Relaxed structures: Ga2Al2SnO8

The amount of Cl in Ga2Al2SnO8 was varied, by putting it in place of one O atom (site 2 of 4) in cells of 65, 39 and 26 atoms. In each cell the atoms and the lattice relaxed.

Ga2Al2SnO8 (C2/m), relaxed in LDA (CP2K):
{"group": "C2/m", "cell": {"a": 11.872, "b": 3.047, "c": 9.383, "beta": 123.19}, "sites": [["Al", "4i", 0.0342, 0.5, 0.7064], ["Ga", "4i", 0.2347, 0, 0.6322], ["O", "4i", 0.0579, 0.5, 0.9086], ["O", "4i", 0.095, 0, 0.6827], ["O", "4i", 0.1419, 0.5, 0.4569], ["O", "4i", 0.1779, 0, 0.2244], ["Sn", "2a", 0, 0, 0]]}

Cl substituting for O (site 2 of 4) in Ga2Al2SnO8 (C2/m), 2.5% Cl, relaxed in r2SCAN (our DFT code):
65
Lattice="5.18 0 -7.9417 6.0108 -7.6856 0.1389 -6.0108 -7.6856 -0.1389" pbc="T T T"
Sn 5.478 -3.074 -7.665
O 4.021 -13.851 -7.22
O 4.019 -10.76 -7.19
O 4.021 -7.669 -7.22
O 4.156 -4.577 -7.079
O 4.156 -1.572 -7.079
O 0.201 -7.704 -6.279
O 6.15 -12.293 -6.117
O 0.381 -10.76 -6.09
O 6.15 -9.227 -6.117
O 6.211 -6.13 -6.141
Al 3.258 -13.863 -5.631
Al 3.251 -10.76 -5.595
Al 3.258 -7.656 -5.631
Al 3.3 -4.598 -5.536
Al 3.3 -1.55 -5.536
O 2.436 -12.324 -5.41
O 2.436 -9.196 -5.41
O 2.403 -6.119 -5.436
O 2.405 -3.074 -5.4
O 8.413 -7.715 -5.297
Ga 0.46 -6.166 -5.181
Ga 6.461 -10.76 -4.977
Ga 0.498 -9.172 -5.01
Ga 6.471 -7.668 -5.042
Ga 6.509 -4.662 -4.871
O -1.485 -6.201 -4.482
O -1.463 -9.23 -4.375
O 4.5 -10.76 -4.266
O 4.526 -7.634 -4.343
O 4.547 -4.604 -4.236
O 0.632 -7.662 -3.68
O 0.593 -4.585 -3.664
O 0.641 -10.76 -3.613
O 6.604 -9.249 -3.525
O 6.642 -6.172 -3.541
Ga -1.353 -4.773 -3.184
Ga 4.658 -9.061 -3.045
Ga -1.277 -10.76 -2.948
Ga -1.298 -7.73 -2.948
Ga 4.713 -6.104 -2.809
O -3.255 -7.706 -2.691
O 2.73 -12.337 -2.609
O 2.73 -9.182 -2.609
O 2.756 -6.128 -2.552
O 2.765 -3.074 -2.547
Al 1.879 -13.864 -2.379
Al 1.913 -10.76 -2.365
Al 1.879 -7.656 -2.379
Al 1.883 -4.599 -2.396
Al 1.883 -1.55 -2.396
O -1.008 -6.158 -1.865
O -0.997 -12.286 -1.801
O -0.997 -9.233 -1.801
O 5.003 -7.676 -1.726
Cl -1.405 -3.074 -1.516
O 1.152 -13.842 -0.768
O 1.152 -7.677 -0.768
O 1.171 -4.598 -0.771
O 1.171 -1.551 -0.771
O 1.183 -10.76 -0.749
Sn 0.005 -12.295 -0.003
Sn 0.005 -9.225 -0.003
Sn -0.007 -6.136 -0.022
Sn 6.004 -7.698 0.116

Cl substituting for O (site 2 of 4) in Ga2Al2SnO8 (C2/m), 2.5% Cl, relaxed in PBEsol (our DFT code):
65
Lattice="5.1827 0 -7.9517 6.0173 -7.7109 0.1412 -6.0173 -7.7109 -0.1412" pbc="T T T"
Sn 5.478 -3.084 -7.677
O 4.014 -13.899 -7.236
O 4.011 -10.795 -7.207
O 4.014 -7.692 -7.236
O 4.15 -4.588 -7.097
O 4.15 -1.581 -7.097
O 0.2 -7.731 -6.288
O 6.148 -12.334 -6.121
O 0.398 -10.795 -6.11
O 6.148 -9.257 -6.121
O 6.217 -6.149 -6.147
Al 3.261 -13.911 -5.634
Al 3.251 -10.795 -5.599
Al 3.261 -7.679 -5.634
Al 3.301 -4.612 -5.54
Al 3.301 -1.556 -5.54
O 2.438 -12.366 -5.415
O 2.438 -9.225 -5.415
O 2.402 -6.138 -5.445
O 2.402 -3.084 -5.409
O 8.419 -7.742 -5.304
Ga 0.455 -6.186 -5.187
Ga 6.46 -10.795 -4.983
Ga 0.496 -9.203 -5.02
Ga 6.473 -7.693 -5.046
Ga 6.513 -4.677 -4.879
O -1.488 -6.227 -4.478
O -1.463 -9.264 -4.379
O 4.501 -10.795 -4.26
O 4.529 -7.652 -4.337
O 4.555 -4.616 -4.238
O 0.631 -7.684 -3.692
O 0.592 -4.6 -3.678
O 0.644 -10.795 -3.63
O 6.649 -6.195 -3.551
O 6.609 -9.28 -3.537
Ga -1.353 -4.784 -3.185
Ga -1.275 -10.795 -2.954
Ga 4.664 -9.095 -3.043
Ga -1.297 -7.752 -2.953
Ga 4.72 -6.127 -2.812
O -3.257 -7.732 -2.694
O 2.733 -12.378 -2.608
O 2.733 -9.212 -2.608
O 2.76 -6.148 -2.553
O 2.769 -3.084 -2.551
Al 1.879 -13.911 -2.383
Al 1.915 -10.795 -2.368
Al 1.879 -7.68 -2.383
Al 1.884 -4.613 -2.404
Al 1.884 -1.556 -2.404
O -1.007 -6.176 -1.867
O -0.997 -12.328 -1.808
O -0.997 -9.263 -1.808
O 5.01 -7.704 -1.726
Cl -1.418 -3.084 -1.516
O 1.16 -13.889 -0.76
O 1.16 -7.702 -0.76
O 1.176 -4.61 -0.769
O 1.176 -1.558 -0.769
O 1.19 -10.795 -0.741
Sn 0.003 -12.336 -0.003
Sn 0.003 -9.255 -0.003
Sn -0.006 -6.156 -0.022
Sn 6.012 -7.723 0.12

Cl substituting for O (site 2 of 4) in Ga2Al2SnO8 (C2/m), 2.5% Cl, relaxed in r2SCAN+D3(BJ) (our DFT code):
65
Lattice="5.1641 0 -7.9251 5.9847 -7.6754 0.1336 -5.9847 -7.6754 -0.1336" pbc="T T T"
Sn 5.467 -3.07 -7.652
O 3.999 -13.834 -7.212
O 3.995 -10.745 -7.183
O 3.999 -7.657 -7.212
O 4.139 -4.569 -7.071
O 4.139 -1.571 -7.071
O 0.204 -7.694 -6.262
O 6.123 -12.276 -6.104
O 0.39 -10.745 -6.073
O 6.123 -9.215 -6.104
O 6.189 -6.121 -6.128
Al 3.243 -13.847 -5.624
Al 3.234 -10.745 -5.587
Al 3.243 -7.644 -5.624
Al 3.287 -4.591 -5.53
Al 3.287 -1.549 -5.53
O 2.428 -12.309 -5.396
O 2.428 -9.182 -5.396
O 2.393 -6.109 -5.426
O 2.394 -3.07 -5.391
O 8.378 -7.706 -5.292
Ga 0.46 -6.157 -5.164
Ga 6.434 -10.745 -4.967
Ga 0.499 -9.159 -4.994
Ga 6.445 -7.659 -5.031
Ga 6.484 -4.656 -4.86
O -1.477 -6.195 -4.47
O -1.454 -9.219 -4.366
O 4.481 -10.745 -4.259
O 4.508 -7.621 -4.336
O 4.53 -4.597 -4.232
O 0.633 -7.65 -3.668
O 0.595 -4.579 -3.654
O 0.643 -10.745 -3.602
O 6.579 -9.237 -3.52
O 6.618 -6.165 -3.534
Ga -1.344 -4.765 -3.176
Ga 4.641 -9.051 -3.042
Ga -1.267 -10.745 -2.942
Ga -1.288 -7.718 -2.942
Ga 4.697 -6.098 -2.809
O -3.234 -7.695 -2.682
O 2.722 -12.321 -2.604
O 2.722 -9.17 -2.604
O 2.75 -6.121 -2.548
O 2.758 -3.07 -2.544
Al 1.877 -13.846 -2.368
Al 1.911 -10.745 -2.354
Al 1.877 -7.645 -2.368
Al 1.882 -4.593 -2.389
Al 1.882 -1.547 -2.389
O -1.001 -6.148 -1.859
O -0.99 -12.271 -1.798
O -0.99 -9.22 -1.798
O 4.984 -7.668 -1.725
Cl -1.397 -3.07 -1.512
O 1.156 -13.823 -0.758
O 1.156 -7.668 -0.758
O 1.179 -4.594 -0.764
O 1.179 -1.546 -0.764
O 1.186 -10.745 -0.739
Sn 0.002 -12.279 -0.003
Sn 0.002 -9.212 -0.003
Sn -0.006 -6.128 -0.022
Sn 5.979 -7.687 0.111

Cl substituting for O (site 2 of 4) in Ga2Al2SnO8 (C2/m), 4.17% Cl, relaxed in r2SCAN (our DFT code):
39
Lattice="-6.0284 4.6278 -0.1916 6.0284 4.6278 0.1916 -0.9014 4.6278 -8.1857" pbc="T T T"
Sn -0.57 10.798 -7.919
O -2.057 6.17 -7.42
O -1.907 9.305 -7.334
O -1.907 12.292 -7.334
O 0.124 4.617 -6.334
O 0.124 7.724 -6.334
O 0.374 10.798 -6.201
Al -2.796 6.17 -5.807
Al -2.763 9.283 -5.8
O -3.611 7.746 -5.635
Al 3.265 7.686 -5.609
O 2.363 6.17 -5.452
O 2.418 9.222 -5.443
Ga -5.552 7.757 -5.309
Ga 0.393 6.17 -5.241
Ga 0.477 9.212 -5.117
O -1.55 6.17 -4.474
O -1.505 9.303 -4.502
O 4.524 7.665 -4.31
O -5.432 6.17 -3.879
O 0.547 4.653 -3.707
O 0.547 7.688 -3.707
Ga -1.402 4.481 -3.204
Ga -1.402 7.86 -3.204
O -3.342 4.595 -2.845
Ga 4.72 6.17 -2.774
O -3.342 7.746 -2.845
Al -4.169 6.17 -2.615
O 2.729 6.17 -2.59
Al 1.835 4.648 -2.435
Al 1.835 7.693 -2.435
O -1.051 3.098 -1.872
O -1.051 9.243 -1.872
Cl -1.441 6.17 -1.544
O 1.138 1.543 -0.801
O 1.167 4.63 -0.795
O 1.167 7.711 -0.795
Sn -0.011 3.089 -0.018
Sn -0.011 9.252 -0.018

Cl substituting for O (site 2 of 4) in Ga2Al2SnO8 (C2/m), 4.17% Cl, relaxed in PBEsol (our DFT code):
39
Lattice="-6.0372 4.6418 -0.1906 6.0372 4.6418 0.1906 -0.9013 4.6418 -8.1916" pbc="T T T"
Sn -0.576 10.831 -7.926
O -2.068 6.189 -7.434
O -1.919 9.337 -7.35
O -1.919 12.325 -7.35
O 0.119 4.63 -6.337
O 0.119 7.748 -6.337
O 0.393 10.831 -6.215
Al -2.803 6.189 -5.81
Al -2.767 9.313 -5.8
Al 3.27 7.707 -5.61
O -3.616 7.771 -5.639
O 2.364 6.189 -5.457
O 2.421 9.248 -5.449
Ga -5.56 7.779 -5.313
Ga 0.39 6.189 -5.243
Ga 0.477 9.241 -5.123
O -1.555 6.189 -4.467
O -1.503 9.338 -4.499
O 4.535 7.682 -4.308
O -5.433 6.189 -3.893
O 0.548 4.673 -3.717
O 0.548 7.705 -3.717
Ga -1.401 4.499 -3.204
Ga -1.401 7.88 -3.204
O -3.344 4.607 -2.842
Ga 4.732 6.189 -2.777
O -3.344 7.771 -2.842
Al -4.171 6.189 -2.616
O 2.738 6.189 -2.588
Al 1.838 4.664 -2.438
Al 1.838 7.714 -2.438
O -1.045 3.109 -1.875
O -1.045 9.269 -1.875
Cl -1.452 6.189 -1.543
O 1.147 1.547 -0.793
O 1.172 4.647 -0.789
O 1.173 7.731 -0.789
Sn -0.012 3.098 -0.018
Sn -0.012 9.28 -0.018

Cl substituting for O (site 2 of 4) in Ga2Al2SnO8 (C2/m), 4.17% Cl, relaxed in r2SCAN+D3(BJ) (our DFT code):
39
Lattice="-6.0028 4.6213 -0.1865 6.0028 4.6213 0.1865 -0.8915 4.6213 -8.162" pbc="T T T"
Sn -0.556 10.783 -7.898
O -2.054 6.162 -7.406
O -1.9 9.293 -7.319
O -1.9 12.273 -7.319
O 0.125 4.61 -6.316
O 0.125 7.713 -6.316
O 0.383 10.783 -6.181
Al -2.788 6.162 -5.794
Al -2.751 9.271 -5.786
O -3.594 7.737 -5.616
Al 3.252 7.674 -5.6
O 2.352 6.162 -5.439
O 2.409 9.207 -5.429
Ga -5.526 7.746 -5.287
Ga 0.392 6.162 -5.225
Ga 0.477 9.199 -5.101
O -1.543 6.162 -4.462
O -1.495 9.292 -4.489
O 4.507 7.653 -4.303
O -5.405 6.162 -3.861
O 0.549 4.649 -3.695
O 0.549 7.675 -3.695
Ga -1.393 4.477 -3.195
Ga -1.393 7.847 -3.195
O -3.323 4.589 -2.836
Ga 4.704 6.162 -2.771
O -3.323 7.735 -2.836
Al -4.144 6.162 -2.599
O 2.723 6.162 -2.584
Al 1.834 4.641 -2.426
Al 1.834 7.682 -2.426
O -1.046 3.095 -1.865
O -1.046 9.228 -1.865
Cl -1.436 6.162 -1.538
O 1.141 1.54 -0.792
O 1.174 4.619 -0.788
O 1.174 7.705 -0.788
Sn -0.013 3.085 -0.018
Sn -0.013 9.239 -0.018

Cl substituting for O (site 2 of 4) in Ga2Al2SnO8 (C2/m), 6.25% Cl, relaxed in r2SCAN (our DFT code):
26
Lattice="-0.0013 -6.1935 0.0364 6.0399 -1.5481 0.2824 1.0083 -1.5961 8.3696" pbc="T T T"
Sn 0.374 -3.095 0.312
O 5.076 -6.134 1.21
O 5.054 -3.134 1.165
O 1.095 -6.129 1.943
O 1.287 -3.077 2.092
Al 4.189 -3.102 2.696
Al 4.266 -6.187 2.771
O 3.379 -1.525 2.844
O 3.373 -4.661 2.915
Ga 1.425 -1.42 3.018
Ga 1.414 -4.674 3.195
O 5.475 -3.123 3.994
O 5.459 -6.227 4.137
O 1.515 -6.241 4.599
O 1.473 -3.255 4.677
Ga 5.581 -7.901 5.416
Ga 5.612 -4.577 5.384
O 3.62 -7.829 5.674
O 3.653 -4.688 5.689
Al 2.803 -6.252 5.882
Al 2.765 -3.168 5.904
O 5.909 -3.136 6.643
Cl 5.545 -6.255 7.111
O 2.127 -6.239 7.522
O 2.158 -3.133 7.569
Sn 6.982 -3.132 8.569

Cl substituting for O (site 2 of 4) in Ga2Al2SnO8 (C2/m), 6.25% Cl, relaxed in PBEsol (our DFT code):
26
Lattice="-0.0014 -6.2131 0.0299 6.0466 -1.5526 0.2726 0.9984 -1.5924 8.3624" pbc="T T T"
Sn 0.357 -3.104 0.303
O 5.038 -3.145 1.137
O 5.064 -6.152 1.182
O 1.08 -6.16 1.937
O 1.298 -3.093 2.071
Al 4.18 -3.113 2.682
Al 4.265 -6.208 2.759
O 3.374 -1.529 2.836
O 3.368 -4.68 2.902
Ga 1.416 -1.439 3.027
Ga 1.406 -4.694 3.182
O 5.476 -3.131 3.983
O 5.465 -6.242 4.128
O 1.513 -6.249 4.588
O 1.475 -3.237 4.645
Ga 5.588 -7.918 5.401
Ga 5.617 -4.582 5.374
O 3.623 -7.842 5.666
O 3.654 -4.689 5.68
Al 2.808 -6.26 5.875
Al 2.761 -3.165 5.892
O 5.921 -3.137 6.634
Cl 5.541 -6.263 7.088
O 2.133 -6.244 7.525
O 2.157 -3.138 7.566
Sn 6.991 -3.133 8.563

Cl substituting for O (site 2 of 4) in Ga2Al2SnO8 (C2/m), 6.25% Cl, relaxed in r2SCAN+D3(BJ) (our DFT code):
26
Lattice="-0.0012 -6.1858 0.0339 6.0122 -1.5462 0.2761 0.9972 -1.591 8.3399" pbc="T T T"
Sn 0.377 -3.091 0.306
O 5.02 -3.128 1.147
O 5.042 -6.128 1.19
O 1.084 -6.123 1.929
O 1.282 -3.075 2.087
Al 4.161 -3.098 2.677
Al 4.241 -6.18 2.75
O 3.357 -1.522 2.83
O 3.352 -4.657 2.9
Ga 1.412 -1.42 3.009
Ga 1.401 -4.67 3.182
O 5.447 -3.119 3.974
O 5.431 -6.219 4.114
O 1.505 -6.23 4.581
O 1.464 -3.246 4.662
Ga 5.554 -7.888 5.391
Ga 5.584 -4.568 5.363
O 3.605 -7.816 5.644
O 3.634 -4.677 5.666
Al 2.793 -6.242 5.859
Al 2.753 -3.158 5.885
O 5.877 -3.129 6.622
Cl 5.511 -6.244 7.082
O 2.121 -6.236 7.497
O 2.156 -3.116 7.548
Sn 6.944 -3.125 8.537

Cl substituting for O (site 2 of 4) in Ga2Al2SnO8 (C2/m), 6.25% Cl, relaxed in LDA (CP2K):
26
Lattice="-0.0015 -6.1708 0.0159 6.007 -1.5413 0.2674 0.9937 -1.5632 8.2645" pbc="T T T"
Sn 0.362 -3.083 0.29
O 5.02 -3.129 1.116
O 5.051 -6.11 1.158
O 1.083 -6.138 1.904
O 1.315 -3.08 2.015
Al 4.153 -3.093 2.638
Al 4.237 -6.166 2.71
O 3.366 -1.52 2.804
O 3.356 -4.649 2.859
Ga 1.415 -1.456 3.018
Ga 1.401 -4.669 3.122
O 5.436 -3.102 3.933
O 5.433 -6.185 4.067
O 1.501 -6.185 4.531
O 1.473 -3.162 4.561
Ga 5.547 -7.842 5.329
Ga 5.573 -4.539 5.313
O 3.589 -7.763 5.584
O 3.613 -4.633 5.602
Al 2.786 -6.194 5.803
Al 2.742 -3.117 5.812
O 5.874 -3.1 6.566
Cl 5.472 -6.201 7.008
O 2.111 -6.182 7.435
O 2.127 -3.103 7.465
Sn 6.953 -3.096 8.471
